Relaxed structures: Cd2Sn2P3Sb

In Cd2Sn2P3Sb, one P atom in 12 (site 2 of 2) was replaced by Si or Se. All runs used one cell of 32 atoms, in which the atoms and the lattice relaxed.

Cd2Sn2P3Sb (C2), relaxed in BEEF-vdW (VASP):
{"group": "C2", "cell": {"a": 13.508, "b": 6.163, "c": 6.231, "beta": 116.71}, "sites": [["Cd", "4c", 0.1354, 0.0014, 0.8615], ["P", "2b", 0, 0.7657, 0.5], ["P", "4c", 0.2492, 0.7754, 0.2617], ["Sb", "2a", 0, 0.2621, 0], ["Sn", "4c", 0.129, 0.5341, 0.3914]]}

Cd2Sn2P3Sb (C2), relaxed in HSE06 (our DFT code):
{"group": "C2", "cell": {"a": 13.303, "b": 6.06, "c": 6.121, "beta": 116.61}, "sites": [["Cd", "4c", 0.1348, 0.0014, 0.8632], ["P", "2b", 0, 0.7656, 0.5], ["P", "4c", 0.2495, 0.7745, 0.2623], ["Sb", "2a", 0, 0.2648, 0], ["Sn", "4c", 0.1291, 0.5338, 0.3916]]}

Si substituting for P (site 2 of 2) in Cd2Sn2P3Sb (C2), 1 in 12, relaxed in r2SCAN (our DFT code):
32
Lattice="-2.7579 6.0531 5.4698 -2.7202 -6.0456 5.4803 13.3696 -0.0416 0.0276" pbc="T T T"
Cd 11.196 -0.026 0.776
P 2.668 -1.394 1.45
Sn 7.309 0.182 2.197
P -1.339 -1.437 2.709
P 5.293 1.642 2.717
Sn 3.3 0.209 3.34
Sn 9.951 3.182 3.341
Sn 9.969 -2.819 3.375
P 1.349 -4.398 4.042
P 1.318 1.655 4.042
Si 7.981 -1.362 4.158
Cd -0.57 0.004 4.686
Cd 6.12 -3.058 4.764
Cd 6.111 2.999 4.753
Sb -2.703 -4.472 5.452
Sb 3.94 -1.447 5.485
Sb 10.604 1.523 5.485
Sb 3.948 4.634 5.466
Cd 1.728 -3.006 6.217
Cd 1.796 3.023 6.212
Cd 8.432 -0.047 6.327
P 6.574 -4.428 6.911
P -0.145 -1.352 6.882
P 6.581 1.639 6.929
Sn -2.09 -2.83 7.61
Sn 4.611 0.189 7.637
Sn -2.076 3.216 7.6
P 2.585 1.61 8.211
P -4.09 -1.414 8.266
Sn 0.557 0.199 8.791
P 5.274 -1.393 9.54
Cd -3.262 -0.003 10.25

Si substituting for P (site 2 of 2) in Cd2Sn2P3Sb (C2), 1 in 12, relaxed in PBEsol (our DFT code):
32
Lattice="-2.7363 6.0043 5.4237 -2.699 -5.9956 5.4328 13.3085 -0.0411 0.0491" pbc="T T T"
Cd 11.14 -0.027 0.792
P 2.672 -1.381 1.427
Sn 7.279 0.179 2.196
P -1.329 -1.407 2.683
P 5.277 1.653 2.701
Sn 3.296 0.21 3.323
Sn 9.91 3.154 3.334
Sn 9.921 -2.784 3.368
P 1.342 -4.358 4.03
P 1.311 1.643 4.029
Si 7.937 -1.344 4.171
Cd -0.551 0.003 4.641
Cd 6.103 -3.045 4.729
Cd 6.099 2.973 4.72
Sb -2.685 -4.459 5.397
Sb 3.936 -1.461 5.449
Sb 3.944 4.576 5.431
Sb 10.562 1.48 5.458
Cd 1.721 -2.976 6.172
Cd 1.792 2.998 6.165
Cd 8.398 -0.039 6.315
P 6.562 -4.394 6.849
P -0.13 -1.337 6.806
P 6.569 1.636 6.87
Sn -2.072 -2.808 7.541
Sn -2.053 3.189 7.53
Sn 4.603 0.191 7.583
P 2.585 1.618 8.147
P -4.057 -1.382 8.203
Sn 0.569 0.199 8.723
P 5.257 -1.378 9.494
Cd -3.22 -0.003 10.168

Si substituting for P (site 2 of 2) in Cd2Sn2P3Sb (C2), 1 in 12, relaxed in BEEF-vdW (VASP):
32
Lattice="-2.8069 6.1504 5.5619 -2.759 -6.1422 5.5768 13.5579 -0.053 0.0151" pbc="T T T"
Cd 11.354 -0.034 0.788
P 2.697 -1.419 1.475
Sn 7.41 0.185 2.226
P -1.361 -1.47 2.756
P 5.362 1.656 2.755
Sn 10.104 -2.873 3.421
Sn 3.338 0.209 3.39
Sn 10.082 3.227 3.387
P 1.373 -4.464 4.108
P 1.336 1.684 4.103
Si 8.1 -1.376 4.215
Cd 6.219 -3.121 4.837
Cd -0.579 0.001 4.758
Cd 6.192 3.043 4.819
Sb -2.742 -4.545 5.542
Sb 4 -1.479 5.564
Sb 10.743 1.529 5.558
Sb 3.995 4.703 5.553
Cd 1.748 -3.05 6.332
Cd 1.809 3.068 6.322
Cd 8.533 -0.058 6.441
P 6.66 -4.503 7.028
P -0.157 -1.37 7.003
P 6.658 1.662 7.042
Sn -2.123 -2.877 7.74
Sn -2.119 3.261 7.73
Sn 4.666 0.184 7.759
P 2.614 1.622 8.344
P -4.152 -1.445 8.409
Sn 0.553 0.201 8.94
P 5.345 -1.416 9.689
Cd -3.312 -0.006 10.424

Si substituting for P (site 2 of 2) in Cd2Sn2P3Sb (C2), 1 in 12, relaxed in HSE06 (our DFT code):
32
Lattice="-2.766 6.0468 5.4771 -2.7127 -6.0408 5.4972 13.345 -0.0588 0.0146" pbc="T T T"
Cd 11.187 -0.044 0.765
P 2.654 -1.408 1.451
Sn 7.293 0.173 2.183
P -1.33 -1.447 2.71
P 5.276 1.621 2.708
Sn 3.285 0.196 3.334
Sn 9.92 3.16 3.334
Sn 9.956 -2.833 3.368
P 1.35 -4.401 4.043
P 1.316 1.648 4.037
Si 7.986 -1.351 4.149
Cd -0.572 -0.007 4.695
Cd 6.081 2.982 4.749
Cd 6.089 -3.056 4.796
Sb -2.696 -4.45 5.466
Sb 3.924 -1.431 5.49
Sb 10.573 1.496 5.465
Sb 3.929 4.631 5.462
Cd 1.729 -3.01 6.227
Cd 1.788 3.01 6.219
Cd 8.404 -0.06 6.362
P 6.566 -4.438 6.924
P -0.147 -1.353 6.904
P 6.549 1.624 6.939
Sn -2.084 -2.832 7.631
Sn -2.09 3.19 7.608
Sn 4.59 0.178 7.653
P 2.578 1.605 8.23
P -4.085 -1.428 8.293
Sn 0.549 0.197 8.807
P 5.259 -1.408 9.543
Cd -3.275 -0.006 10.279

Se substituting for P (site 2 of 2) in Cd2Sn2P3Sb (C2), 1 in 12, relaxed in r2SCAN (our DFT code):
32
Lattice="-2.7854 6.112 5.4661 -2.716 -6.1206 5.5104 13.3853 -0.0767 0.0072" pbc="T T T"
Cd 11.176 -0.101 0.78
P 2.663 -1.421 1.44
Sn 7.274 0.325 2.111
P -1.36 -1.477 2.74
P 5.227 1.706 2.723
Sn 3.275 0.209 3.322
Sn 9.96 3.219 3.344
Sn 10.118 -3.093 3.38
Se 8.066 -1.483 4.045
P 1.353 -4.457 4.053
P 1.298 1.658 4.056
Cd -0.578 -0.016 4.715
Cd 6.035 -3.179 4.81
Cd 6.07 3.063 4.753
Sb 3.935 -1.459 5.46
Sb 10.626 1.52 5.453
Sb 3.903 4.691 5.483
Sb -2.673 -4.617 5.567
Cd 1.728 -3.028 6.206
Cd 1.764 3.035 6.231
Cd 8.483 -0.009 6.388
P 6.633 -4.476 6.935
P -0.15 -1.38 6.898
P 6.538 1.596 6.886
Sn 4.581 0.135 7.646
Sn -2.102 3.233 7.608
Sn -2.071 -2.877 7.654
P 2.574 1.588 8.21
P -4.092 -1.454 8.261
Sn 0.537 0.182 8.811
P 5.262 -1.443 9.548
Cd -3.25 -0.045 10.248

Se substituting for P (site 2 of 2) in Cd2Sn2P3Sb (C2), 1 in 12, relaxed in PBEsol (our DFT code):
32
Lattice="-2.7626 6.0631 5.4318 -2.7027 -6.0708 5.4704 13.3101 -0.0661 0.0134" pbc="T T T"
Cd 11.11 -0.093 0.782
P 2.651 -1.4 1.407
Sn 7.237 0.317 2.076
P -1.352 -1.438 2.72
P 5.216 1.706 2.714
Sn 3.265 0.206 3.303
Sn 9.908 3.197 3.34
Sn 10.057 -3.047 3.358
P 1.335 -4.414 4.049
Se 8.001 -1.438 4.038
P 1.292 1.649 4.046
Cd -0.553 -0.019 4.68
Cd 6.058 3.041 4.721
Cd 6.011 -3.143 4.78
Sb 3.909 -1.467 5.432
Sb 10.577 1.485 5.429
Sb 3.881 4.618 5.44
Sb -2.666 -4.595 5.525
Cd 1.716 -3.01 6.177
Cd 1.74 3.008 6.195
Cd 8.427 0.003 6.355
P -0.132 -1.364 6.837
P 6.509 1.599 6.826
P 6.606 -4.437 6.879
Sn -2.058 -2.847 7.599
Sn 4.556 0.145 7.597
Sn -2.086 3.209 7.557
P -4.07 -1.424 8.206
P 2.562 1.607 8.161
Sn 0.541 0.19 8.757
P 5.229 -1.418 9.508
Cd -3.227 -0.039 10.168

Se substituting for P (site 2 of 2) in Cd2Sn2P3Sb (C2), 1 in 12, relaxed in BEEF-vdW (VASP):
32
Lattice="-2.8271 6.2017 5.5713 -2.7689 -6.2087 5.6083 13.5879 -0.0645 -0.0065" pbc="T T T"
Cd 11.347 -0.088 0.778
P 2.692 -1.426 1.465
Sn 7.384 0.312 2.112
P -1.377 -1.495 2.782
P 5.321 1.706 2.769
Sn 10.265 -3.103 3.415
Sn 3.323 0.212 3.382
Sn 10.111 3.273 3.404
P 1.371 -4.512 4.121
Se 8.176 -1.469 4.112
P 1.325 1.692 4.122
Cd -0.573 -0.017 4.79
Cd 6.177 3.112 4.811
Cd 6.116 -3.223 4.893
Sb 10.793 1.543 5.547
Sb 3.981 -1.479 5.563
Sb 3.956 4.735 5.559
Sb -2.734 -4.668 5.66
Cd 1.744 -3.076 6.331
Cd 1.772 3.083 6.351
Cd 8.601 0.027 6.526
P -0.163 -1.396 7.026
P 6.618 1.647 7.011
P 6.715 -4.536 7.066
Sn -2.134 3.283 7.749
Sn -2.115 -2.911 7.791
Sn 4.642 0.153 7.779
P -4.168 -1.481 8.421
P 2.601 1.615 8.361
Sn 0.534 0.19 8.965
P 5.338 -1.445 9.708
Cd -3.314 -0.032 10.429

Se substituting for P (site 2 of 2) in Cd2Sn2P3Sb (C2), 1 in 12, relaxed in HSE06 (our DFT code):
32
Lattice="-2.7849 6.1057 5.4528 -2.7109 -6.1183 5.5038 13.3865 -0.0816 0.0147" pbc="T T T"
Cd 11.183 -0.105 0.794
P 2.675 -1.428 1.448
Sn 7.268 0.345 2.133
P -1.357 -1.504 2.737
P 5.209 1.716 2.714
Sn 3.274 0.213 3.314
Sn 9.959 3.211 3.338
Sn 10.123 -3.116 3.393
P 1.365 -4.454 4.036
Se 8.078 -1.498 4.025
P 1.3 1.654 4.046
Cd -0.595 -0.011 4.702
Cd 6.042 -3.169 4.807
Cd 6.059 3.057 4.759
Sb 3.936 -1.447 5.45
Sb 10.615 1.522 5.447
Sb 3.911 4.717 5.484
Sb -2.656 -4.626 5.569
Cd 1.727 -3.015 6.188
Cd 1.793 3.032 6.221
Cd 8.485 -0.037 6.367
P 6.632 -4.473 6.931
P -0.161 -1.378 6.891
P 6.544 1.572 6.887
Sn -2.066 -2.883 7.645
Sn 4.589 0.123 7.641
Sn -2.091 3.227 7.587
P -4.085 -1.467 8.248
P 2.583 1.567 8.201
Sn 0.542 0.176 8.794
P 5.27 -1.455 9.533
Cd -3.234 -0.052 10.233
